Relaxed structures: La3Pd

One point defect at a time was put into La3Pd: La-on-Pd antisite; Pd-on-La antisite (15-fold site); La interstitial. The perfect cell has 24 atoms. Its lattice was held, and the atoms relaxed.

A neutral La-on-Pd antisite in La3Pd (Cmcm), 24-atom cell, relaxed in r2SCAN:
{"group": "Amm2", "cell": {"a": 10.24, "b": 11.881, "c": 12.419}, "sites": [["La", "2a", 0, 0, 0.0836], ["La", "2a", 0, 0, 0.4105], ["La", "2b", 0.5, 0, 0.2543], ["La", "4c", 0.1872, 0, 0.6892], ["La", "4c", 0.3133, 0, 0.9623], ["La", "4d", 0, 0.1902, 0.8987], ["La", "4e", 0.5, 0.1618, 0.7568], ["La", "8f", 0.2033, 0.1745, 0.2071], ["La", "8f", 0.3111, 0.1695, 0.4744], ["Pd", "2b", 0.5, 0, 0.5597], ["Pd", "4d", 0, 0.1747, 0.612], ["Pd", "4e", 0.5, 0.1646, 0.0639]]}

A neutral La-on-Pd antisite in La3Pd (Cmcm), 24-atom cell, relaxed in PBEsol:
{"group": "Amm2", "cell": {"a": 10.091, "b": 11.522, "c": 12.084}, "sites": [["La", "2a", 0, 0, 0.0819], ["La", "2a", 0, 0, 0.4116], ["La", "2b", 0.5, 0, 0.2593], ["La", "4c", 0.1913, 0, 0.6915], ["La", "4c", 0.3109, 0, 0.9614], ["La", "4d", 0, 0.1866, 0.8959], ["La", "4e", 0.5, 0.1617, 0.7584], ["La", "8f", 0.2066, 0.1701, 0.2059], ["La", "8f", 0.3051, 0.1676, 0.4743], ["Pd", "2b", 0.5, 0, 0.5596], ["Pd", "4d", 0, 0.1769, 0.6121], ["Pd", "4e", 0.5, 0.1654, 0.0641]]}

A neutral La-on-Pd antisite in La3Pd (Cmcm), 24-atom cell, relaxed in r2SCAN+SOC:
{"group": "Amm2", "cell": {"a": 10.241, "b": 11.878, "c": 12.42}, "sites": [["La", "2a", 0, 0, 0.0839], ["La", "2a", 0, 0, 0.4105], ["La", "2b", 0.5, 0, 0.2543], ["La", "4c", 0.187, 0, 0.6892], ["La", "4c", 0.3133, 0, 0.9623], ["La", "4d", 0, 0.1901, 0.8987], ["La", "4e", 0.5, 0.1618, 0.7569], ["La", "8f", 0.2034, 0.1745, 0.2071], ["La", "8f", 0.3112, 0.1695, 0.4744], ["Pd", "2b", 0.5, 0, 0.5599], ["Pd", "4d", 0, 0.1749, 0.6117], ["Pd", "4e", 0.5, 0.1645, 0.064]]}

A neutral Pd-on-La antisite (15-fold site) in La3Pd (Cmcm), 24-atom cell, relaxed in r2SCAN:
{"group": "Amm2", "cell": {"a": 10.24, "b": 11.881, "c": 12.419}, "sites": [["La", "2b", 0.5, 0, 0.2526], ["La", "4c", 0.1831, 0, 0.7057], ["La", "4c", 0.3092, 0, 0.9809], ["La", "4d", 0, 0.1633, 0.9266], ["La", "4e", 0.5, 0.168, 0.7588], ["La", "8f", 0.1813, 0.1654, 0.2037], ["La", "8f", 0.299, 0.1609, 0.4768], ["Pd", "2a", 0, 0, 0.1135], ["Pd", "2a", 0, 0, 0.357], ["Pd", "2b", 0.5, 0, 0.5655], ["Pd", "4d", 0, 0.1244, 0.5616], ["Pd", "4e", 0.5, 0.174, 0.0611]]}

A neutral Pd-on-La antisite (15-fold site) in La3Pd (Cmcm), 24-atom cell, relaxed in PBEsol:
{"group": "Amm2", "cell": {"a": 10.091, "b": 11.522, "c": 12.084}, "sites": [["La", "2b", 0.5, 0, 0.2554], ["La", "4c", 0.1902, 0, 0.7085], ["La", "4c", 0.3065, 0, 0.9815], ["La", "4d", 0, 0.1654, 0.9222], ["La", "4e", 0.5, 0.1682, 0.76], ["La", "8f", 0.1835, 0.1684, 0.2021], ["La", "8f", 0.2927, 0.1591, 0.4748], ["Pd", "2a", 0, 0, 0.1128], ["Pd", "2a", 0, 0, 0.3586], ["Pd", "2b", 0.5, 0, 0.565], ["Pd", "4d", 0, 0.1251, 0.5671], ["Pd", "4e", 0.5, 0.1748, 0.061]]}

A neutral Pd-on-La antisite (15-fold site) in La3Pd (Cmcm), 24-atom cell, relaxed in r2SCAN+SOC:
{"group": "Amm2", "cell": {"a": 10.241, "b": 11.878, "c": 12.42}, "sites": [["La", "2b", 0.5, 0, 0.2525], ["La", "4c", 0.1831, 0, 0.7057], ["La", "4c", 0.3092, 0, 0.9808], ["La", "4d", 0, 0.1635, 0.9266], ["La", "4e", 0.5, 0.168, 0.7592], ["La", "8f", 0.1812, 0.1654, 0.2038], ["La", "8f", 0.2994, 0.1609, 0.4768], ["Pd", "2a", 0, 0, 0.1133], ["Pd", "2a", 0, 0, 0.3568], ["Pd", "2b", 0.5, 0, 0.5659], ["Pd", "4d", 0, 0.1243, 0.5612], ["Pd", "4e", 0.5, 0.1739, 0.0611]]}

A neutral La interstitial in La3Pd (Cmcm), 24-atom cell, relaxed in r2SCAN:
{"group": "C2/m", "cell": {"a": 12.419, "b": 11.881, "c": 10.24, "beta": 90.0}, "sites": [["La", "2c", 0, 0, 0.5], ["La", "4i", 0.084, 0, 0.215], ["La", "4i", 0.1393, 0.5, 0.559], ["La", "4i", 0.1395, 0.5, 0.9545], ["La", "8j", 0.0817, 0.3346, 0.2519], ["La", "8j", 0.1384, 0.1722, 0.9406], ["La", "8j", 0.1477, 0.1874, 0.5681], ["Pd", "4i", 0.2147, 0, 0.7451], ["Pd", "8j", 0.2325, 0.3419, 0.7538]]}

A neutral La interstitial in La3Pd (Cmcm), 24-atom cell, relaxed in PBEsol:
{"group": "C2/m", "cell": {"a": 12.084, "b": 11.522, "c": 10.091, "beta": 90.0}, "sites": [["La", "2c", 0, 0, 0.5], ["La", "4i", 0.0761, 0, 0.2115], ["La", "4i", 0.1395, 0.5, 0.5512], ["La", "4i", 0.1401, 0.5, 0.9571], ["La", "8j", 0.0805, 0.3346, 0.2488], ["La", "8j", 0.138, 0.1748, 0.9427], ["La", "8j", 0.1458, 0.1905, 0.5658], ["Pd", "4i", 0.2137, 0, 0.7451], ["Pd", "8j", 0.2341, 0.3462, 0.7531]]}

A neutral La interstitial in La3Pd (Cmcm), 24-atom cell, relaxed in r2SCAN+SOC:
{"group": "C2/m", "cell": {"a": 12.42, "b": 11.878, "c": 10.241, "beta": 90.0}, "sites": [["La", "2c", 0, 0, 0.5], ["La", "4i", 0.084, 0, 0.215], ["La", "4i", 0.1394, 0.5, 0.9545], ["La", "4i", 0.1394, 0.5, 0.5592], ["La", "8j", 0.0817, 0.3346, 0.252], ["La", "8j", 0.1384, 0.1721, 0.9404], ["La", "8j", 0.1477, 0.1875, 0.5681], ["Pd", "4i", 0.215, 0, 0.745], ["Pd", "8j", 0.2325, 0.3418, 0.7541]]}
